Relaxed structures: Sb5Se8

In Sb5Se8, one Se atom in 32 (3-fold site) was replaced by S, Cl or Te. All runs used one cell of 52 atoms, in which the atoms and the lattice relaxed.

Sb5Se8 (F-43m), relaxed in BEEF-vdW (VASP):
{"group": "F-43m", "cell": {"a": 11.979}, "sites": [["Sb", "4a", 0, 0, 0], ["Sb", "16e", 0.1155, 0.1155, 0.6155], ["Se", "16e", 0.1178, 0.1178, 0.3822], ["Se", "16e", 0.1276, 0.1276, 0.8724]]}

Sb5Se8 (F-43m), relaxed in HSE06 (our DFT code):
{"group": "F-43m", "cell": {"a": 11.828}, "sites": [["Sb", "4a", 0, 0, 0], ["Sb", "16e", 0.1156, 0.1156, 0.6156], ["Se", "16e", 0.1159, 0.1159, 0.3841], ["Se", "16e", 0.1263, 0.1263, 0.8737]]}

S substituting for Se (3-fold site) in Sb5Se8 (F-43m), 1 in 32, relaxed in r2SCAN (our DFT code) (doubtful: the cells may differ in a second way, such as a distortion that only some of them made, so their differences needn't come from the stated change):
{"group": "R3m", "cell": {"a": 16.674, "c": 20.645}, "sites": [["S", "3a", 0, 0, 0.605], ["Sb", "3a", 0, 0, 0.0002], ["Sb", "3a", 0, 0, 0.3815], ["Sb", "9b", 0.0008, 0.5004, 0.0016], ["Sb", "9b", 0.0035, 0.5018, 0.3868], ["Sb", "9b", 0.0764, 0.1528, 0.5363], ["Sb", "9b", 0.1769, 0.0884, 0.206], ["Sb", "18c", 0.0113, 0.258, 0.8735], ["Se", "3a", 0, 0, 0.121], ["Se", "9b", 0.0802, 0.1605, 0.2848], ["Se", "9b", 0.0888, 0.1776, 0.7966], ["Se", "9b", 0.1573, 0.0787, 0.4578], ["Se", "9b", 0.1648, 0.0824, 0.9618], ["Se", "9b", 0.1703, 0.3406, 0.4649], ["Se", "9b", 0.1713, 0.3426, 0.9514], ["Se", "18c", 0.0011, 0.2455, 0.6235], ["Se", "18c", 0.083, 0.4061, 0.7944]]}

S substituting for Se (3-fold site) in Sb5Se8 (F-43m), 1 in 32, relaxed in PBEsol (our DFT code):
{"group": "R3m", "cell": {"a": 16.507, "c": 20.301}, "sites": [["S", "3a", 0, 0, 0.6088], ["Sb", "3a", 0, 0, 0.3818], ["Sb", "3a", 0, 0, 0.9993], ["Sb", "9b", 0.0009, 0.5004, 0.3844], ["Sb", "9b", 0.0765, 0.1531, 0.5376], ["Sb", "9b", 0.1668, 0.3337, 0.3344], ["Sb", "9b", 0.1776, 0.0888, 0.2051], ["Sb", "18c", 0.0116, 0.2566, 0.8729], ["Se", "3a", 0, 0, 0.1272], ["Se", "9b", 0.081, 0.162, 0.2897], ["Se", "9b", 0.0873, 0.1745, 0.7951], ["Se", "9b", 0.1593, 0.0797, 0.4586], ["Se", "9b", 0.1667, 0.3334, 0.4634], ["Se", "9b", 0.1678, 0.3355, 0.9528], ["Se", "9b", 0.1723, 0.0861, 0.9577], ["Se", "18c", 0.005, 0.2509, 0.6243], ["Se", "18c", 0.0868, 0.4127, 0.7939]]}

S substituting for Se (3-fold site) in Sb5Se8 (F-43m), 1 in 32, relaxed in BEEF-vdW (VASP) (doubtful: the cells may differ in a second way, such as a distortion that only some of them made, so their differences needn't come from the stated change):
{"group": "R3m", "cell": {"a": 16.924, "c": 20.798}, "sites": [["S", "3a", 0, 0, 0.6079], ["Sb", "3a", 0, 0, 0.0001], ["Sb", "3a", 0, 0, 0.3827], ["Sb", "9b", 0.0001, 0.5001, 0.001], ["Sb", "9b", 0.0026, 0.5013, 0.3849], ["Sb", "9b", 0.0758, 0.1515, 0.5376], ["Sb", "9b", 0.1795, 0.0898, 0.2061], ["Sb", "18c", 0.0121, 0.2577, 0.8719], ["Se", "3a", 0, 0, 0.1225], ["Se", "9b", 0.0806, 0.1613, 0.2891], ["Se", "9b", 0.0886, 0.1772, 0.7927], ["Se", "9b", 0.1578, 0.0789, 0.4593], ["Se", "9b", 0.1642, 0.0821, 0.9596], ["Se", "9b", 0.1667, 0.3335, 0.4636], ["Se", "9b", 0.169, 0.338, 0.9513], ["Se", "18c", 0.005, 0.2517, 0.6245], ["Se", "18c", 0.0846, 0.409, 0.7954]]}

S substituting for Se (3-fold site) in Sb5Se8 (F-43m), 1 in 32, relaxed in HSE06 (our DFT code) (doubtful: the cells may differ in a second way, such as a distortion that only some of them made, so their differences needn't come from the stated change):
{"group": "R3m", "cell": {"a": 16.672, "c": 20.639}, "sites": [["S", "3a", 0, 0, 0.6038], ["Sb", "3a", 0, 0, 0.0006], ["Sb", "3a", 0, 0, 0.3821], ["Sb", "9b", 0.0003, 0.5001, 0.001], ["Sb", "9b", 0.003, 0.5015, 0.3873], ["Sb", "9b", 0.0762, 0.1524, 0.5362], ["Sb", "9b", 0.177, 0.0885, 0.2065], ["Sb", "18c", 0.0117, 0.2581, 0.873], ["Se", "3a", 0, 0, 0.1209], ["Se", "9b", 0.0803, 0.1606, 0.2858], ["Se", "9b", 0.0896, 0.1792, 0.7967], ["Se", "9b", 0.1558, 0.0779, 0.4584], ["Se", "9b", 0.1637, 0.0819, 0.9621], ["Se", "9b", 0.1701, 0.3402, 0.4635], ["Se", "9b", 0.1709, 0.3418, 0.95], ["Se", "18c", 0.0008, 0.2456, 0.6236], ["Se", "18c", 0.0839, 0.4055, 0.795]]}

Cl substituting for Se (3-fold site) in Sb5Se8 (F-43m), 1 in 32, relaxed in r2SCAN (our DFT code) (doubtful: the cells may differ in a second way, such as a distortion that only some of them made, so their differences needn't come from the stated change):
{"group": "R3m", "cell": {"a": 16.412, "c": 21.849}, "sites": [["Cl", "3a", 0, 0, 0.6179], ["Sb", "3a", 0, 0, 0.0003], ["Sb", "3a", 0, 0, 0.3968], ["Sb", "9b", 0.0058, 0.5029, 0.9939], ["Sb", "9b", 0.0097, 0.5049, 0.3968], ["Sb", "9b", 0.0832, 0.1665, 0.537], ["Sb", "9b", 0.1762, 0.0881, 0.2033], ["Sb", "18c", 0.0068, 0.2539, 0.8747], ["Se", "3a", 0, 0, 0.1148], ["Se", "9b", 0.0074, 0.5037, 0.1388], ["Se", "9b", 0.0808, 0.1617, 0.2782], ["Se", "9b", 0.0847, 0.1694, 0.7976], ["Se", "9b", 0.1583, 0.0791, 0.4622], ["Se", "9b", 0.168, 0.084, 0.965], ["Se", "9b", 0.1727, 0.3453, 0.946], ["Se", "18c", 0.0805, 0.4023, 0.7962], ["Se", "18c", 0.0805, 0.4126, 0.2814]]}

Cl substituting for Se (3-fold site) in Sb5Se8 (F-43m), 1 in 32, relaxed in PBEsol (our DFT code):
{"group": "R3m", "cell": {"a": 16.503, "c": 20.487}, "sites": [["Cl", "3a", 0, 0, 0.6215], ["Sb", "3a", 0, 0, 0.3878], ["Sb", "3a", 0, 0, 0.9997], ["Sb", "9b", 0.0016, 0.5008, 0.3844], ["Sb", "9b", 0.0019, 0.5009, 0.9999], ["Sb", "9b", 0.0812, 0.1623, 0.5389], ["Sb", "9b", 0.1781, 0.0891, 0.2052], ["Sb", "18c", 0.0113, 0.2557, 0.8719], ["Se", "3a", 0, 0, 0.1236], ["Se", "9b", 0.0106, 0.5053, 0.1346], ["Se", "9b", 0.0804, 0.1608, 0.2888], ["Se", "9b", 0.0873, 0.1746, 0.7889], ["Se", "9b", 0.1587, 0.0793, 0.4624], ["Se", "9b", 0.1664, 0.0832, 0.9583], ["Se", "9b", 0.1688, 0.3375, 0.9509], ["Se", "18c", 0.0067, 0.2598, 0.6213], ["Se", "18c", 0.0843, 0.4097, 0.7953]]}

Cl substituting for Se (3-fold site) in Sb5Se8 (F-43m), 1 in 32, relaxed in BEEF-vdW (VASP) (doubtful: the cells may differ in a second way, such as a distortion that only some of them made, so their differences needn't come from the stated change):
{"group": "R3m", "cell": {"a": 16.767, "c": 21.479}, "sites": [["Cl", "3a", 0, 0, 0.6208], ["Sb", "3a", 0, 0, 0.3913], ["Sb", "3a", 0, 0, 0.9999], ["Sb", "9b", 0.0049, 0.5024, 0.9968], ["Sb", "9b", 0.0072, 0.5036, 0.3917], ["Sb", "9b", 0.082, 0.164, 0.5366], ["Sb", "9b", 0.1781, 0.0891, 0.2039], ["Sb", "18c", 0.0099, 0.2563, 0.8742], ["Se", "3a", 0, 0, 0.1184], ["Se", "9b", 0.0081, 0.5041, 0.1384], ["Se", "9b", 0.0809, 0.1617, 0.2814], ["Se", "9b", 0.0861, 0.1723, 0.7948], ["Se", "9b", 0.1579, 0.0789, 0.4604], ["Se", "9b", 0.1665, 0.0833, 0.9628], ["Se", "9b", 0.1715, 0.343, 0.9493], ["Se", "18c", 0.0002, 0.2532, 0.6177], ["Se", "18c", 0.0824, 0.405, 0.7948]]}

Cl substituting for Se (3-fold site) in Sb5Se8 (F-43m), 1 in 32, relaxed in HSE06 (our DFT code) (doubtful: the cells may differ in a second way, such as a distortion that only some of them made, so their differences needn't come from the stated change):
{"group": "R3m", "cell": {"a": 16.394, "c": 22.053}, "sites": [["Cl", "3a", 0, 0, 0.6159], ["Sb", "3a", 0, 0, 0.0002], ["Sb", "3a", 0, 0, 0.3999], ["Sb", "9b", 0.0078, 0.5039, 0.9917], ["Sb", "9b", 0.0109, 0.5055, 0.3993], ["Sb", "9b", 0.0837, 0.1674, 0.5375], ["Sb", "9b", 0.1764, 0.0882, 0.2026], ["Sb", "18c", 0.0065, 0.2537, 0.8749], ["Se", "3a", 0, 0, 0.1133], ["Se", "9b", 0.008, 0.504, 0.1393], ["Se", "9b", 0.0803, 0.1606, 0.2763], ["Se", "9b", 0.085, 0.1699, 0.7993], ["Se", "9b", 0.1568, 0.0784, 0.4641], ["Se", "9b", 0.1678, 0.0839, 0.9662], ["Se", "9b", 0.1731, 0.3462, 0.944], ["Se", "18c", 0.0801, 0.4003, 0.7971], ["Se", "18c", 0.0805, 0.4107, 0.2797]]}

Te substituting for Se (3-fold site) in Sb5Se8 (F-43m), 1 in 32, relaxed in r2SCAN (our DFT code) (doubtful: the cells may differ in a second way, such as a distortion that only some of them made, so their differences needn't come from the stated change):
{"group": "R3m", "cell": {"a": 16.823, "c": 20.353}, "sites": [["Sb", "3a", 0, 0, 0.001], ["Sb", "3a", 0, 0, 0.3858], ["Sb", "9b", 0.0788, 0.1576, 0.54], ["Sb", "9b", 0.1677, 0.3353, 0.7137], ["Sb", "9b", 0.1687, 0.3375, 0.3307], ["Sb", "9b", 0.1826, 0.0913, 0.2083], ["Sb", "18c", 0.0118, 0.255, 0.8689], ["Se", "3a", 0, 0, 0.1247], ["Se", "9b", 0.0032, 0.5016, 0.6163], ["Se", "9b", 0.0035, 0.5017, 0.1246], ["Se", "9b", 0.0831, 0.1662, 0.2973], ["Se", "9b", 0.0902, 0.1803, 0.7844], ["Se", "9b", 0.1551, 0.0775, 0.463], ["Se", "9b", 0.1597, 0.0799, 0.9561], ["Se", "18c", 0.0131, 0.2646, 0.6243], ["Se", "18c", 0.0871, 0.4118, 0.7989], ["Te", "3a", 0, 0, 0.6329]]}

Te substituting for Se (3-fold site) in Sb5Se8 (F-43m), 1 in 32, relaxed in PBEsol (our DFT code):
{"group": "R3m", "cell": {"a": 16.566, "c": 20.205}, "sites": [["Sb", "3a", 0, 0, 0.0014], ["Sb", "3a", 0, 0, 0.3865], ["Sb", "9b", 0.0002, 0.5001, 0.9985], ["Sb", "9b", 0.0789, 0.1578, 0.5405], ["Sb", "9b", 0.1672, 0.3344, 0.7161], ["Sb", "9b", 0.1794, 0.0897, 0.2061], ["Sb", "18c", 0.0113, 0.2545, 0.8708], ["Se", "3a", 0, 0, 0.1313], ["Se", "9b", 0.001, 0.5005, 0.1274], ["Se", "9b", 0.0032, 0.5016, 0.6185], ["Se", "9b", 0.0805, 0.161, 0.2914], ["Se", "9b", 0.0872, 0.1743, 0.7906], ["Se", "9b", 0.1583, 0.0792, 0.4628], ["Se", "9b", 0.1701, 0.085, 0.9562], ["Se", "18c", 0.0059, 0.2561, 0.6226], ["Se", "18c", 0.0875, 0.4126, 0.7936], ["Te", "3a", 0, 0, 0.6345]]}

Te substituting for Se (3-fold site) in Sb5Se8 (F-43m), 1 in 32, relaxed in BEEF-vdW (VASP) (doubtful: the cells may differ in a second way, such as a distortion that only some of them made, so their differences needn't come from the stated change):
{"group": "R3m", "cell": {"a": 16.991, "c": 20.723}, "sites": [["Sb", "3a", 0, 0, 0.0001], ["Sb", "3a", 0, 0, 0.3868], ["Sb", "9b", 0.0007, 0.5003, 0.3837], ["Sb", "9b", 0.0784, 0.1568, 0.5392], ["Sb", "9b", 0.167, 0.334, 0.3319], ["Sb", "9b", 0.1803, 0.0902, 0.2068], ["Sb", "18c", 0.0122, 0.257, 0.8704], ["Se", "3a", 0, 0, 0.1233], ["Se", "9b", 0.081, 0.162, 0.291], ["Se", "9b", 0.0891, 0.1783, 0.7899], ["Se", "9b", 0.1569, 0.0784, 0.4623], ["Se", "9b", 0.163, 0.0815, 0.9585], ["Se", "9b", 0.1675, 0.3349, 0.4607], ["Se", "9b", 0.1678, 0.3356, 0.9506], ["Se", "18c", 0.0072, 0.2564, 0.623], ["Se", "18c", 0.0856, 0.4098, 0.7957], ["Te", "3a", 0, 0, 0.6313]]}

Te substituting for Se (3-fold site) in Sb5Se8 (F-43m), 1 in 32, relaxed in HSE06 (our DFT code) (doubtful: the cells may differ in a second way, such as a distortion that only some of them made, so their differences needn't come from the stated change):
{"group": "R3m", "cell": {"a": 16.815, "c": 20.353}, "sites": [["Sb", "3a", 0, 0, 0.0001], ["Sb", "3a", 0, 0, 0.3859], ["Sb", "9b", 0.0783, 0.1567, 0.5399], ["Sb", "9b", 0.1672, 0.3343, 0.7134], ["Sb", "9b", 0.1687, 0.3373, 0.3319], ["Sb", "9b", 0.1831, 0.0916, 0.2075], ["Sb", "18c", 0.0126, 0.2558, 0.869], ["Se", "3a", 0, 0, 0.1231], ["Se", "9b", 0.0023, 0.5012, 0.6153], ["Se", "9b", 0.0031, 0.5015, 0.1253], ["Se", "9b", 0.0838, 0.1677, 0.2972], ["Se", "9b", 0.0909, 0.1819, 0.7853], ["Se", "9b", 0.1533, 0.0767, 0.463], ["Se", "9b", 0.1593, 0.0796, 0.956], ["Se", "18c", 0.0119, 0.2627, 0.6245], ["Se", "18c", 0.088, 0.4111, 0.799], ["Te", "3a", 0, 0, 0.6317]]}
